Relaxed structures: GeSi7

One point defect at a time was put into GeSi7: Ge vacancy (site 2 of 2); H interstitial. The perfect cell has 32 atoms. Its lattice was held, and the atoms relaxed.

A neutral Ge vacancy (site 2 of 2) in GeSi7 (Pm), 32-atom cell, relaxed in PBEsol (GPAW):
31
Lattice="0 -7.7446 0 -7.7427 -3.8723 0.0003 0.0005 3.8723 -10.9163" pbc="T T T"
Si -5.876 -5.808 -10.913
Si -5.779 -1.936 -10.913
Ge -1.926 1.936 -10.898
Si -1.864 -3.664 -9.761
Si -1.864 -0.208 -9.761
Si -5.817 -3.873 -9.562
Si -5.817 0.001 -9.562
Si -0.028 -3.851 -8.233
Ge -3.793 -3.841 -8.249
Ge -3.793 -0.032 -8.249
Si -0.028 -0.021 -8.233
Si -0.023 1.936 -6.861
Si -7.733 -5.808 -6.832
Si -3.839 -5.808 -6.822
Si -3.862 -1.936 -6.783
Si -5.813 -5.808 -5.433
Si -1.925 -5.808 -5.446
Si -5.817 -1.936 -5.447
Si -1.916 -1.936 -5.441
Si -5.831 -7.755 -4.052
Si -5.831 -3.862 -4.052
Si -1.929 -3.87 -4.075
Si -1.929 -0.003 -4.075
Si -3.859 -7.722 -2.692
Si -3.859 -3.895 -2.692
Si -0.035 -3.933 -2.65
Si -0.035 0.061 -2.65
Si -7.711 -5.808 -1.408
Si -3.921 -1.936 -1.379
Si -3.783 -5.808 -1.285
Si -0.227 -5.808 -1.152

A neutral H interstitial in GeSi7 (Pm), 32-atom cell, relaxed in PBEsol (GPAW):
33
Lattice="0 -7.7446 0 -7.7427 -3.8723 0.0003 0.0005 3.8723 -10.9163" pbc="T T T"
Si -5.781 -5.808 -10.88
Si -5.877 -1.936 -10.9
Ge -2.349 -1.936 -10.621
Si -5.868 -3.867 -9.551
Si -5.868 -0.005 -9.551
Si -1.949 -3.944 -9.444
Si -1.949 0.072 -9.444
Ge -3.934 -3.885 -8.125
Si -0.01 -3.866 -8.14
Ge -3.934 0.013 -8.125
Si -0.01 -0.006 -8.14
Si -0.026 -1.936 -6.785
Si -0.014 1.936 -6.799
Si -3.907 -5.808 -6.728
Si -3.897 -1.936 -6.747
Si -5.835 -5.808 -5.434
Si -1.946 -5.808 -5.43
Si -5.838 -1.936 -5.427
Si -1.956 -1.936 -5.416
Si -5.809 -7.736 -4.104
Si -5.809 -3.881 -4.104
Si -1.957 -3.879 -4.074
Si -1.957 0.006 -4.074
Si -7.735 -7.693 -2.78
Si -7.735 -3.924 -2.78
Si -3.897 -7.752 -2.726
Si -3.897 -3.865 -2.726
Si -7.424 -9.681 -1.61
Si -4.014 -5.808 -1.404
Si -3.911 -1.936 -1.376
Si -0.004 -1.936 -1.382
H -1.009 -5.808 -0.743
Ge -1.951 -1.936 -0.014
